Relaxed structures: SrLaZn2Si2

The Sr and La atoms of SrLaZn2Si2 were arranged in different patterns on the sites that they share. All patterns used one cell of 24 atoms with 8 of these sites, and the atoms and the lattice relaxed.

SrLaZn2Si2 (C2/c), relaxed in PBEsol (VASP):
{"group": "C2/c", "cell": {"a": 8.41, "b": 14.562, "c": 8.752, "beta": 90.14}, "sites": [["La", "4b", 0, 0.5, 0], ["La", "4d", 0.25, 0.25, 0.5], ["Si", "4e", 0, 0.168, 0.25], ["Si", "4e", 0, 0.3343, 0.75], ["Si", "8f", 0.2467, 0.4169, 0.2598], ["Sr", "4a", 0, 0, 0], ["Sr", "4c", 0.25, 0.25, 0], ["Zn", "4e", 0, 0.1667, 0.75], ["Zn", "4e", 0, 0.3332, 0.25], ["Zn", "8f", 0.2497, 0.0834, 0.254]]}

SrLaZn2Si2 (Pmma), relaxed in PBEsol (VASP):
{"group": "Pmma", "cell": {"a": 8.745, "b": 4.205, "c": 7.284}, "sites": [["La", "2d", 0, 0.5, 0.5], ["Si", "2e", 0.25, 0, 0.3374], ["Si", "2f", 0.25, 0.5, 0.8291], ["Sr", "2a", 0, 0, 0], ["Zn", "2e", 0.25, 0, 0.6672], ["Zn", "2f", 0.25, 0.5, 0.1659]]}

SrLaZn2Si2 (C2/m), relaxed in PBEsol (VASP):
{"group": "C2/m", "cell": {"a": 14.578, "b": 8.415, "c": 8.744, "beta": 90.01}, "sites": [["La", "2b", 0, 0.5, 0], ["La", "2d", 0, 0.5, 0.5], ["La", "4f", 0.25, 0.25, 0.5], ["Si", "4i", 0.1651, 0.5, 0.2585], ["Si", "4i", 0.1675, 0, 0.262], ["Si", "8j", 0.0833, 0.2532, 0.7492], ["Sr", "2a", 0, 0, 0], ["Sr", "2c", 0, 0, 0.5], ["Sr", "4e", 0.25, 0.25, 0], ["Zn", "4i", 0.1665, 0.5, 0.741], ["Zn", "4i", 0.1666, 0, 0.7394], ["Zn", "8j", 0.0832, 0.2495, 0.2573]]}
